Relaxed structures: LaLuCu2O2Se2

In LaLuCu2O2Se2, one O atom in 8 was replaced by F, P or Cl. All runs used one cell of 32 atoms, in which the atoms and the lattice relaxed.

F substituting for O in LaLuCu2O2Se2 (P4mm), 1 in 8, relaxed in r2SCAN:
32
Lattice="0 -7.893 0 -7.824 0 0 3.912 -3.9465 -8.7661" pbc="T T T"
O -1.956 -7.893 -7.467
O -3.959 -9.834 -7.447
O 0.047 -9.834 -7.447
O -3.959 -5.952 -7.447
O 0.047 -5.952 -7.447
O -1.956 -3.946 -7.45
O 1.956 -3.946 -7.415
F 1.956 -7.893 -7.312
Lu -1.956 -9.85 -6.47
Lu -1.956 -5.936 -6.47
Lu 1.956 -9.982 -6.36
Lu 1.956 -5.804 -6.36
Se -3.91 -3.946 -4.752
Se -0.002 -3.946 -4.752
Se -3.907 -7.893 -4.745
Se -0.005 -7.893 -4.745
Cu -5.868 -7.893 -3.222
Cu -1.956 -7.893 -3.203
Cu -3.904 -5.925 -3.234
Cu -0.008 -5.925 -3.234
Cu -5.868 -3.946 -3.228
Cu -1.956 -3.946 -3.213
Cu -3.904 -1.968 -3.234
Cu -0.008 -1.968 -3.234
Se -5.868 -5.921 -1.656
Se -5.868 -1.972 -1.656
Se -1.956 -5.902 -1.641
Se -1.956 -1.991 -1.641
La -7.77 -3.946 -0.102
La -3.966 -3.946 -0.102
La -3.911 -7.893 -0.03
La -0.001 -7.893 -0.03

F substituting for O in LaLuCu2O2Se2 (P4mm), 1 in 8, relaxed in PBEsol:
32
Lattice="0 -7.8358 0 -7.7718 0 0 3.8859 -3.9179 -8.5849" pbc="T T T"
O -3.932 -9.762 -7.298
O 0.046 -9.762 -7.298
O -1.943 -7.836 -7.324
O -3.932 -5.909 -7.298
O 0.046 -5.909 -7.298
O -1.943 -3.918 -7.3
O 1.943 -3.918 -7.268
F 1.943 -7.836 -7.175
Lu -1.943 -9.78 -6.319
Lu -1.943 -5.891 -6.319
Lu 1.943 -9.91 -6.206
Lu 1.943 -5.761 -6.206
Se -3.881 -7.836 -4.658
Se -0.005 -7.836 -4.658
Se -3.875 -3.918 -4.663
Se -0.011 -3.918 -4.663
Cu -3.88 -5.881 -3.159
Cu -0.006 -5.881 -3.159
Cu -5.829 -3.918 -3.159
Cu -3.88 -1.955 -3.159
Cu -0.006 -1.955 -3.159
Cu -5.829 -7.836 -3.146
Cu -1.943 -7.836 -3.131
Cu -1.943 -3.918 -3.129
Se -5.829 -5.879 -1.614
Se -1.943 -5.862 -1.596
Se -5.829 -1.956 -1.614
Se -1.943 -1.973 -1.596
La -3.885 -7.836 -0.053
La -0.001 -7.836 -0.053
La -3.938 -3.918 -0.123
La 0.052 -3.918 -0.123

F substituting for O in LaLuCu2O2Se2 (P4mm), 1 in 8, relaxed in r2SCAN+D3(BJ)-ATM:
32
Lattice="0 -7.8651 0 -7.797 0 0 3.8985 -3.9326 -8.7064" pbc="T T T"
O -3.946 -9.799 -7.394
O 0.047 -9.799 -7.394
O -1.949 -7.865 -7.413
O -3.946 -5.932 -7.394
O 0.047 -5.932 -7.394
O -1.949 -3.933 -7.398
O 1.949 -3.933 -7.363
F 1.949 -7.865 -7.26
Lu -1.949 -9.815 -6.414
Lu -1.949 -5.915 -6.414
Lu 1.949 -9.945 -6.305
Lu 1.949 -5.786 -6.305
Se -3.894 -7.865 -4.72
Se -0.004 -7.865 -4.72
Se -3.893 -3.933 -4.726
Se -0.005 -3.933 -4.726
Cu -5.848 -7.865 -3.2
Cu -1.949 -7.865 -3.182
Cu -3.891 -5.904 -3.213
Cu -0.008 -5.904 -3.213
Cu -5.848 -3.933 -3.211
Cu -1.949 -3.933 -3.19
Cu -3.891 -1.961 -3.213
Cu -0.008 -1.961 -3.213
Se -5.848 -5.9 -1.647
Se -1.949 -5.882 -1.629
Se -5.848 -1.966 -1.647
Se -1.949 -1.983 -1.629
La -7.745 -3.933 -0.109
La -3.951 -3.933 -0.109
La -3.897 -7.865 -0.037
La -0.001 -7.865 -0.037

P substituting for O in LaLuCu2O2Se2 (P4mm), 1 in 8, relaxed in r2SCAN:
32
Lattice="0 -8.1725 0 -7.9169 0 0 3.9585 -4.0862 -8.7802" pbc="T T T"
La -3.915 -8.172 -8.739
La -0.043 -8.172 -8.739
O 1.979 -4.086 -7.742
O -3.919 -10.32 -7.511
O -0.04 -10.32 -7.511
O -3.919 -6.025 -7.511
O -0.04 -6.025 -7.511
O -1.979 -4.086 -7.508
O -1.979 -8.172 -7.424
P 1.979 -8.172 -6.863
Lu -1.979 -10.269 -6.537
Lu -1.979 -6.075 -6.537
Lu 1.979 -10.602 -6.426
Lu 1.979 -5.743 -6.426
Se -3.97 -4.086 -4.765
Se 0.011 -4.086 -4.765
Se -3.767 -8.172 -4.595
Se -0.191 -8.172 -4.595
Cu -5.938 -8.172 -3.485
Cu -3.961 -6.119 -3.244
Cu 0.002 -6.119 -3.244
Cu -5.938 -4.086 -3.224
Cu -1.979 -4.086 -3.181
Cu -3.961 -2.054 -3.244
Cu 0.002 -2.054 -3.244
Cu -1.979 -8.172 -2.958
Se -5.938 -6.108 -1.727
Se -1.979 -6.035 -1.661
Se -5.938 -2.064 -1.727
Se -1.979 -2.137 -1.661
La -7.855 -8.172 -0.113
La -4.02 -8.172 -0.113

P substituting for O in LaLuCu2O2Se2 (P4mm), 1 in 8, relaxed in PBEsol:
32
Lattice="0 -8.098 0 -7.8471 0 0 3.9236 -4.049 -8.5693" pbc="T T T"
La -3.879 -8.098 -8.564
La -0.045 -8.098 -8.564
O 1.962 -4.049 -7.558
O -3.892 -10.215 -7.328
O -0.031 -10.215 -7.328
O -1.962 -8.098 -7.254
O -3.892 -5.981 -7.328
O -0.031 -5.981 -7.328
O -1.962 -4.049 -7.321
P 1.962 -8.098 -6.693
Lu -1.962 -10.167 -6.35
Lu -1.962 -6.028 -6.35
Lu 1.962 -10.51 -6.232
Lu 1.962 -5.686 -6.232
Se -3.912 -4.049 -4.65
Se -0.012 -4.049 -4.65
Se -3.779 -8.098 -4.548
Se -0.145 -8.098 -4.548
Cu -5.885 -8.098 -3.297
Cu -3.902 -6.073 -3.174
Cu -0.022 -6.073 -3.174
Cu -5.885 -4.049 -3.166
Cu -3.902 -2.025 -3.174
Cu -0.022 -2.025 -3.174
Cu -1.962 -4.049 -3.076
Cu -1.962 -8.098 -2.938
Se -5.885 -6.056 -1.686
Se -5.885 -2.042 -1.686
Se -1.962 -5.993 -1.593
Se -1.962 -2.105 -1.593
La -3.983 -8.098 -0.13
La 0.06 -8.098 -0.13

P substituting for O in LaLuCu2O2Se2 (P4mm), 1 in 8, relaxed in r2SCAN+D3(BJ)-ATM:
32
Lattice="0 -8.1413 0 -7.8911 0 0 3.9455 -4.0706 -8.7032" pbc="T T T"
La -3.903 -8.141 -8.675
La -0.042 -8.141 -8.675
O 1.973 -4.071 -7.67
O -3.908 -10.275 -7.438
O -0.037 -10.275 -7.438
O -1.973 -8.141 -7.363
O -3.908 -6.007 -7.438
O -0.037 -6.007 -7.438
O -1.973 -4.071 -7.434
P 1.973 -8.141 -6.795
Lu -1.973 -10.224 -6.462
Lu -1.973 -6.058 -6.462
Lu 1.973 -10.562 -6.351
Lu 1.973 -5.72 -6.351
Se -3.949 -4.071 -4.725
Se 0.003 -4.071 -4.725
Se -3.756 -8.141 -4.577
Se -0.19 -8.141 -4.577
Cu -5.918 -8.141 -3.449
Cu -3.941 -6.098 -3.224
Cu -0.004 -6.098 -3.224
Cu -5.918 -4.071 -3.204
Cu -1.973 -4.071 -3.15
Cu -3.941 -2.043 -3.224
Cu -0.004 -2.043 -3.224
Cu -1.973 -8.141 -2.942
Se -5.918 -6.089 -1.716
Se -5.918 -2.053 -1.716
Se -1.973 -6.016 -1.639
Se -1.973 -2.125 -1.639
La -7.829 -8.141 -0.115
La -4.007 -8.141 -0.115

Cl substituting for O in LaLuCu2O2Se2 (P4mm), 1 in 8, relaxed in r2SCAN:
32
Lattice="0 -8.0785 0 -7.8968 0 0 3.9484 -4.0393 -8.7472" pbc="T T T"
O -1.974 -8.079 -7.485
O -1.974 -4.039 -7.45
O 1.974 -4.039 -7.493
O -3.967 -10.133 -7.437
O 0.019 -10.133 -7.437
O -3.967 -6.024 -7.437
O 0.019 -6.024 -7.437
Cl 1.974 -8.079 -7.149
Lu -1.974 -10.093 -6.505
Lu -1.974 -6.064 -6.505
Lu 1.974 -10.42 -6.292
Lu 1.974 -5.737 -6.292
Se -3.952 -4.039 -4.724
Se 0.003 -4.039 -4.724
Se -3.841 -8.079 -4.639
Se -0.108 -8.079 -4.639
Cu -5.923 -8.079 -3.362
Cu -3.925 -6.052 -3.232
Cu -0.024 -6.052 -3.232
Cu -5.923 -4.039 -3.21
Cu -1.974 -4.039 -3.159
Cu -3.925 -2.027 -3.232
Cu -0.024 -2.027 -3.232
Cu -1.974 -8.079 -3.047
Se -5.923 -6.077 -1.7
Se -5.923 -2.002 -1.7
Se -1.974 -6.003 -1.615
Se -1.974 -2.075 -1.615
La -7.768 -4.039 -0.183
La -4.078 -4.039 -0.183
La -7.868 -8.079 -0.054
La -3.977 -8.079 -0.054

Cl substituting for O in LaLuCu2O2Se2 (P4mm), 1 in 8, relaxed in PBEsol:
32
Lattice="0 -8.006 0 -7.8426 0 0 3.9213 -4.003 -8.5608" pbc="T T T"
O -3.943 -10.034 -7.284
O 0.022 -10.034 -7.284
O -1.961 -8.006 -7.337
O -3.943 -5.978 -7.284
O 0.022 -5.978 -7.284
O -1.961 -4.003 -7.293
O 1.961 -4.003 -7.33
Cl 1.961 -8.006 -7.014
Lu -1.961 -10.001 -6.349
Lu -1.961 -6.011 -6.349
Lu 1.961 -10.319 -6.124
Lu 1.961 -5.693 -6.124
Se -3.825 -8.006 -4.568
Se -0.097 -8.006 -4.568
Se -3.898 -4.003 -4.627
Se -0.024 -4.003 -4.627
Cu -5.882 -8.006 -3.259
Cu -3.892 -6.003 -3.158
Cu -0.029 -6.003 -3.158
Cu -5.882 -4.003 -3.159
Cu -3.892 -2.003 -3.158
Cu -0.029 -2.003 -3.158
Cu -1.961 -4.003 -3.067
Cu -1.961 -8.006 -2.996
Se -5.882 -6.026 -1.662
Se -5.882 -1.98 -1.662
Se -1.961 -5.956 -1.562
Se -1.961 -2.05 -1.562
La -7.717 -4.003 -0.201
La -4.047 -4.003 -0.201
La -3.946 -8.006 -0.07
La 0.025 -8.006 -0.07

Cl substituting for O in LaLuCu2O2Se2 (P4mm), 1 in 8, relaxed in r2SCAN+D3(BJ)-ATM:
32
Lattice="0 -8.0511 0 -7.8704 0 0 3.9352 -4.0255 -8.6803" pbc="T T T"
O -3.955 -10.096 -7.376
O 0.019 -10.096 -7.376
O -1.968 -8.051 -7.426
O -3.955 -6.007 -7.376
O 0.019 -6.007 -7.376
O -1.968 -4.026 -7.384
O 1.968 -4.026 -7.429
Cl 1.968 -8.051 -7.104
Lu -1.968 -10.056 -6.439
Lu -1.968 -6.046 -6.439
Lu 1.968 -10.38 -6.23
Lu 1.968 -5.722 -6.23
Se -3.933 -4.026 -4.687
Se -0.002 -4.026 -4.687
Se -3.831 -8.051 -4.62
Se -0.104 -8.051 -4.62
Cu -5.903 -8.051 -3.33
Cu -3.905 -6.037 -3.213
Cu -0.03 -6.037 -3.213
Cu -5.903 -4.026 -3.184
Cu -3.905 -2.014 -3.213
Cu -0.03 -2.014 -3.213
Cu -1.968 -4.026 -3.131
Cu -1.968 -8.051 -3.031
Se -5.903 -6.062 -1.692
Se -5.903 -1.989 -1.692
Se -1.968 -5.985 -1.599
Se -1.968 -2.066 -1.599
La -7.74 -4.026 -0.191
La -4.065 -4.026 -0.191
La -7.841 -8.051 -0.058
La -3.965 -8.051 -0.058
